Relaxed structures: LaCu2Zn2

In LaCu2Zn2, one Cu atom in 10 was replaced by Mn, Co or Pt. All runs used one cell of 25 atoms, in which the atoms and the lattice relaxed.

LaCu2Zn2 (I4/mmm), relaxed in r2SCAN:
{"group": "I4/mmm", "cell": {"a": 4.095, "c": 10.797}, "sites": [["Cu", "4e", 0, 0, 0.3846], ["La", "2a", 0, 0, 0], ["Zn", "4d", 0, 0.5, 0.25]]}

LaCu2Zn2 (I4/mmm), relaxed in PBEsol:
{"group": "I4/mmm", "cell": {"a": 4.045, "c": 10.742}, "sites": [["Cu", "4e", 0, 0, 0.386], ["La", "2a", 0, 0, 0], ["Zn", "4d", 0, 0.5, 0.25]]}

LaCu2Zn2 (I4/mmm), relaxed in r2SCAN+rVV10:
{"group": "I4/mmm", "cell": {"a": 4.073, "c": 10.748}, "sites": [["Cu", "4e", 0, 0, 0.3847], ["La", "2a", 0, 0, 0], ["Zn", "4d", 0, 0.5, 0.25]]}

LaCu2Zn2 (I4/mmm), relaxed in HSE06:
{"group": "I4/mmm", "cell": {"a": 4.103, "c": 11.183}, "sites": [["Cu", "4e", 0, 0, 0.3865], ["La", "2a", 0, 0, 0], ["Zn", "4d", 0, 0.5, 0.25]]}

LaCu2Zn2 (I4/mmm), relaxed in HISS:
{"group": "I4/mmm", "cell": {"a": 4.108, "c": 11.152}, "sites": [["Cu", "4e", 0, 0, 0.3856], ["La", "2a", 0, 0, 0], ["Zn", "4d", 0, 0.5, 0.25]]}

Mn substituting for Cu in LaCu2Zn2 (I4/mmm), 1 in 10, spin-polarized, relaxed in r2SCAN:
{"group": "I4", "cell": {"a": 9.376, "c": 10.421}, "sites": [["Cu", "2a", 0, 0, 0.405], ["Cu", "8c", 0.0908, 0.2945, 0.6877], ["Cu", "8c", 0.1029, 0.2996, 0.9236], ["La", "2a", 0, 0, 0.814], ["La", "8c", 0.0964, 0.3007, 0.2958], ["Mn", "2a", 0, 0, 0.1617], ["Zn", "4b", 0, 0.5, 0.0498], ["Zn", "8c", 0.0997, 0.8105, 0.549], ["Zn", "8c", 0.1091, 0.7787, 0.0489]]}

Mn substituting for Cu in LaCu2Zn2 (I4/mmm), 1 in 10, spin-polarized, relaxed in PBEsol:
{"group": "I4", "cell": {"a": 9.158, "c": 10.505}, "sites": [["Cu", "2a", 0, 0, 0.4215], ["Cu", "8c", 0.0977, 0.298, 0.9151], ["Cu", "8c", 0.1001, 0.2995, 0.6831], ["La", "2a", 0, 0, 0.7968], ["La", "8c", 0.0975, 0.2993, 0.2995], ["Mn", "2a", 0, 0, 0.1924], ["Zn", "4b", 0, 0.5, 0.0487], ["Zn", "8c", 0.1008, 0.802, 0.0508], ["Zn", "8c", 0.1015, 0.7977, 0.5494]]}

Mn substituting for Cu in LaCu2Zn2 (I4/mmm), 1 in 10, spin-polarized, relaxed in r2SCAN+rVV10:
{"group": "I4", "cell": {"a": 9.335, "c": 10.354}, "sites": [["Cu", "2a", 0, 0, 0.405], ["Cu", "8c", 0.0907, 0.2944, 0.6877], ["Cu", "8c", 0.1029, 0.2996, 0.9236], ["La", "2a", 0, 0, 0.814], ["La", "8c", 0.0963, 0.3006, 0.2957], ["Mn", "2a", 0, 0, 0.1616], ["Zn", "4b", 0, 0.5, 0.0498], ["Zn", "8c", 0.0997, 0.8104, 0.5489], ["Zn", "8c", 0.1091, 0.7788, 0.049]]}

Mn substituting for Cu in LaCu2Zn2 (I4/mmm), 1 in 10, spin-polarized, relaxed in HSE06 (doubtful):
{"group": "I4", "cell": {"a": 9.324, "c": 10.999}, "sites": [["Cu", "2a", 0, 0, 0.3976], ["Cu", "8c", 0.0928, 0.2917, 0.6926], ["Cu", "8c", 0.1047, 0.3008, 0.9209], ["La", "2a", 0, 0, 0.8205], ["La", "8c", 0.0971, 0.3029, 0.2952], ["Mn", "2a", 0, 0, 0.1588], ["Zn", "4b", 0, 0.5, 0.051], ["Zn", "8c", 0.096, 0.8114, 0.5489], ["Zn", "8c", 0.1108, 0.7732, 0.0477]]}

Mn substituting for Cu in LaCu2Zn2 (I4/mmm), 1 in 10, spin-polarized, relaxed in HISS (doubtful):
{"group": "I4", "cell": {"a": 9.346, "c": 10.969}, "sites": [["Cu", "2a", 0, 0, 0.3959], ["Cu", "8c", 0.0911, 0.2901, 0.6933], ["Cu", "8c", 0.1053, 0.3005, 0.9232], ["La", "2a", 0, 0, 0.8228], ["La", "8c", 0.0965, 0.3025, 0.2944], ["Mn", "2a", 0, 0, 0.152], ["Zn", "4b", 0, 0.5, 0.0512], ["Zn", "8c", 0.096, 0.8135, 0.5488], ["Zn", "8c", 0.1131, 0.7673, 0.0471]]}

Co substituting for Cu in LaCu2Zn2 (I4/mmm), 1 in 10, relaxed in r2SCAN:
{"group": "I4", "cell": {"a": 9.185, "c": 10.631}, "sites": [["Co", "2a", 0, 0, 0.1961], ["Cu", "2a", 0, 0, 0.4258], ["Cu", "8c", 0.0953, 0.2984, 0.9139], ["Cu", "8c", 0.102, 0.3015, 0.681], ["La", "2a", 0, 0, 0.7928], ["La", "8c", 0.0965, 0.2922, 0.2996], ["Zn", "4b", 0, 0.5, 0.0485], ["Zn", "8c", 0.0977, 0.81, 0.0518], ["Zn", "8c", 0.1023, 0.7936, 0.5509]]}

Co substituting for Cu in LaCu2Zn2 (I4/mmm), 1 in 10, relaxed in PBEsol:
{"group": "I4", "cell": {"a": 9.027, "c": 10.686}, "sites": [["Co", "2a", 0, 0, 0.1987], ["Cu", "2a", 0, 0, 0.4244], ["Cu", "8c", 0.0953, 0.298, 0.9116], ["Cu", "8c", 0.1011, 0.3017, 0.6834], ["La", "2a", 0, 0, 0.7931], ["La", "8c", 0.0964, 0.2919, 0.2993], ["Zn", "4b", 0, 0.5, 0.0481], ["Zn", "8c", 0.0979, 0.8092, 0.0519], ["Zn", "8c", 0.1031, 0.7937, 0.5507]]}

Co substituting for Cu in LaCu2Zn2 (I4/mmm), 1 in 10, relaxed in r2SCAN+rVV10:
{"group": "I4", "cell": {"a": 9.142, "c": 10.571}, "sites": [["Co", "2a", 0, 0, 0.1968], ["Cu", "2a", 0, 0, 0.4268], ["Cu", "8c", 0.0949, 0.2983, 0.9136], ["Cu", "8c", 0.1022, 0.3016, 0.6809], ["La", "2a", 0, 0, 0.7923], ["La", "8c", 0.0965, 0.2923, 0.2998], ["Zn", "4b", 0, 0.5, 0.0485], ["Zn", "8c", 0.0979, 0.8102, 0.0517], ["Zn", "8c", 0.1025, 0.793, 0.5508]]}

Co substituting for Cu in LaCu2Zn2 (I4/mmm), 1 in 10, relaxed in HSE06:
{"group": "I4", "cell": {"a": 9.09, "c": 11.246}, "sites": [["Co", "2a", 0, 0, 0.1869], ["Cu", "2a", 0, 0, 0.4114], ["Cu", "8c", 0.0963, 0.2978, 0.688], ["Cu", "8c", 0.0984, 0.3016, 0.9133], ["La", "2a", 0, 0, 0.8064], ["La", "8c", 0.0958, 0.289, 0.2951], ["Zn", "4b", 0, 0.5, 0.0495], ["Zn", "8c", 0.0999, 0.8031, 0.0527], ["Zn", "8c", 0.1005, 0.8018, 0.55]]}

Co substituting for Cu in LaCu2Zn2 (I4/mmm), 1 in 10, relaxed in HISS:
{"group": "I4", "cell": {"a": 9.071, "c": 11.283}, "sites": [["Co", "2a", 0, 0, 0.1826], ["Cu", "2a", 0, 0, 0.4102], ["Cu", "8c", 0.0953, 0.2969, 0.6882], ["Cu", "8c", 0.0988, 0.3023, 0.9144], ["La", "2a", 0, 0, 0.8082], ["La", "8c", 0.0953, 0.2887, 0.2946], ["Zn", "4b", 0, 0.5, 0.0499], ["Zn", "8c", 0.1001, 0.8031, 0.5498], ["Zn", "8c", 0.1007, 0.8018, 0.0528]]}

Pt substituting for Cu in LaCu2Zn2 (I4/mmm), 1 in 10, relaxed in r2SCAN:
{"group": "I4", "cell": {"a": 9.173, "c": 10.833}, "sites": [["Cu", "2a", 0, 0, 0.4218], ["Cu", "8c", 0.0958, 0.2982, 0.6865], ["Cu", "8c", 0.1, 0.3024, 0.9153], ["La", "2a", 0, 0, 0.8055], ["La", "8c", 0.0972, 0.2953, 0.298], ["Pt", "2a", 0, 0, 0.1825], ["Zn", "4b", 0, 0.5, 0.0506], ["Zn", "8c", 0.1015, 0.8006, 0.5518], ["Zn", "8c", 0.1052, 0.7911, 0.0457]]}

Pt substituting for Cu in LaCu2Zn2 (I4/mmm), 1 in 10, relaxed in PBEsol:
{"group": "I4", "cell": {"a": 9.056, "c": 10.799}, "sites": [["Cu", "2a", 0, 0, 0.4222], ["Cu", "8c", 0.0968, 0.2988, 0.6874], ["Cu", "8c", 0.0997, 0.302, 0.9133], ["La", "2a", 0, 0, 0.8039], ["La", "8c", 0.0977, 0.2957, 0.2985], ["Pt", "2a", 0, 0, 0.1863], ["Zn", "4b", 0, 0.5, 0.0504], ["Zn", "8c", 0.1016, 0.7992, 0.5519], ["Zn", "8c", 0.1044, 0.7928, 0.0456]]}

Pt substituting for Cu in LaCu2Zn2 (I4/mmm), 1 in 10, relaxed in r2SCAN+rVV10:
{"group": "I4", "cell": {"a": 9.122, "c": 10.788}, "sites": [["Cu", "2a", 0, 0, 0.4197], ["Cu", "8c", 0.0953, 0.2976, 0.6872], ["Cu", "8c", 0.1005, 0.3027, 0.9156], ["La", "2a", 0, 0, 0.8073], ["La", "8c", 0.0972, 0.2955, 0.2975], ["Pt", "2a", 0, 0, 0.1806], ["Zn", "4b", 0, 0.5, 0.0509], ["Zn", "8c", 0.1011, 0.8018, 0.5517], ["Zn", "8c", 0.1057, 0.7895, 0.0456]]}

Pt substituting for Cu in LaCu2Zn2 (I4/mmm), 1 in 10, relaxed in HSE06:
{"group": "I4", "cell": {"a": 9.154, "c": 11.266}, "sites": [["Cu", "2a", 0, 0, 0.413], ["Cu", "8c", 0.0946, 0.2957, 0.6898], ["Cu", "8c", 0.1011, 0.3041, 0.9142], ["La", "2a", 0, 0, 0.8116], ["La", "8c", 0.0976, 0.294, 0.296], ["Pt", "2a", 0, 0, 0.1809], ["Zn", "4b", 0, 0.5, 0.0515], ["Zn", "8c", 0.0995, 0.8042, 0.551], ["Zn", "8c", 0.1052, 0.7903, 0.0469]]}

Pt substituting for Cu in LaCu2Zn2 (I4/mmm), 1 in 10, relaxed in HISS:
{"group": "I4", "cell": {"a": 9.169, "c": 11.221}, "sites": [["Cu", "2a", 0, 0, 0.4106], ["Cu", "8c", 0.0932, 0.2944, 0.6897], ["Cu", "8c", 0.1017, 0.3046, 0.916], ["La", "2a", 0, 0, 0.814], ["La", "8c", 0.0972, 0.2937, 0.2952], ["Pt", "2a", 0, 0, 0.1764], ["Zn", "4b", 0, 0.5, 0.052], ["Zn", "8c", 0.0993, 0.8064, 0.5506], ["Zn", "8c", 0.1062, 0.7878, 0.0473]]}
